Relaxed structures: MoIr

Films of MoIr with (100) faces were cut to different thicknesses. Each has the bulk's composition, and bare surfaces. The in-plane lattice was held at the bulk's, and all atoms relaxed.

MoIr (Pmma), relaxed in PBE (VASP):
{"group": "Pmma", "cell": {"a": 4.456, "b": 2.774, "c": 4.847}, "sites": [["Ir", "2f", 0.25, 0.5, 0.3248], ["Mo", "2e", 0.25, 0, 0.8296]]}

The (100) surface of MoIr (Pmma), 6.7 Å film, relaxed in PBE (VASP):
6
Lattice="2.7737 0 0 0 4.8467 0 0 0 17.4558" pbc="T T F"
Mo 0 0.821 6.599
Ir 1.387 3.286 6.562
Ir 1.387 1.586 8.728
Mo 0 3.993 8.728
Mo 0 0.821 10.857
Ir 1.387 3.286 10.893

The (100) surface of MoIr (Pmma), 8.9 Å film, relaxed in PBE (VASP):
8
Lattice="2.7737 0 0 0 4.8467 0 0 0 19.6838" pbc="T T F"
Mo 0 0.815 6.614
Ir 1.387 3.275 6.55
Ir 1.387 1.554 8.741
Mo 0 4.025 8.657
Ir 1.387 3.293 10.943
Mo 0 0.821 11.027
Ir 1.387 1.571 13.134
Mo 0 4.031 13.07

The (100) surface of MoIr (Pmma), 11.1 Å film, relaxed in PBE (VASP):
10
Lattice="2.7737 0 0 0 4.8467 0 0 0 21.9117" pbc="T T F"
Mo 0 0.82 6.606
Ir 1.387 3.285 6.561
Ir 1.387 1.573 8.726
Mo 0 4.016 8.699
Mo 0 0.82 10.956
Ir 1.387 3.277 10.956
Ir 1.387 1.573 13.186
Mo 0 4.016 13.213
Mo 0 0.82 15.306
Ir 1.387 3.285 15.35

The (100) surface of MoIr (Pmma), 13.4 Å film, relaxed in PBE (VASP):
12
Lattice="2.7737 0 0 0 4.8467 0 0 0 24.1396" pbc="T T F"
Mo 0 0.801 6.614
Ir 1.387 3.259 6.554
Ir 1.387 1.54 8.729
Mo 0 4.007 8.672
Ir 1.387 3.268 10.93
Mo 0 0.823 11.013
Mo 0 4.024 13.127
Ir 1.387 1.579 13.21
Ir 1.387 3.306 15.411
Mo 0 0.839 15.467
Mo 0 4.046 17.526
Ir 1.387 1.588 17.585
